Crystal record: Cu4SnSiO8 (C2/m)

Cu4SnSiO8 was derived from Cd2SnO4 (Imma) by replacing 50% of the Sn by Si in an ordered pattern, then replacing Cd by Cu.

The geometry is from PBEsol (VASP, 520 eV cutoff) under symmetry constraints. Values from the machine-learned potential SevenNet-0 follow a separate relaxation.

Computing times, on virtual CPUs of a shared server
Method | k-points | One run
PBEsol (VASP) | 7×7×7 | 3.1 min on 8 CPUs
SevenNet-0 | n/a | under 1 s on 1 CPU
One run is the wall time to compute the 14-atom cell from scratch, at fixed geometry with those k-points, plus any analysis of its bands, orbitals and charges, which differs between methods.

The density of states is a broadened average over interpolated bands, and can be 20% or more from the value at the Fermi level itself.

data_Cu4SnSiO8
_symmetry_space_group_name_H-M 'C2/m'
_symmetry_Int_Tables_number 12
_cell_length_a 10.618
_cell_length_b 5.658
_cell_length_c 5.814
_cell_angle_alpha 90
_cell_angle_beta 122.99
_cell_angle_gamma 90
loop_
_atom_site_label
_atom_site_fract_x
_atom_site_fract_y
_atom_site_fract_z
O1 0.0085 0.2766 0.2287
O2 0.2659 0 0.238
O3 0.7111 0 0.1878
Cu1 0.152 0 0.4088
Cu2 0.25 0.25 0
Si1 0 0.5 0
Sn1 0 0.5 0.5

Property | Method and value
Formation energy (eV/atom) | PBEsol gives −1.219, SevenNet-0 gives −1.161
Volume per atom (Å³) | PBEsol gives 10.46, SevenNet-0 gives 10.90
Bulk modulus (GPa) | SevenNet-0 gives 135
Density of states within 0.4 eV of E_F (states/eV per atom) | PBEsol gives 0.66

It has no band gap in PBEsol, and the states at the Fermi level are mainly Cu d and O p.

At 0 K, SevenNet-0 finds no imaginary vibration at the zone centre.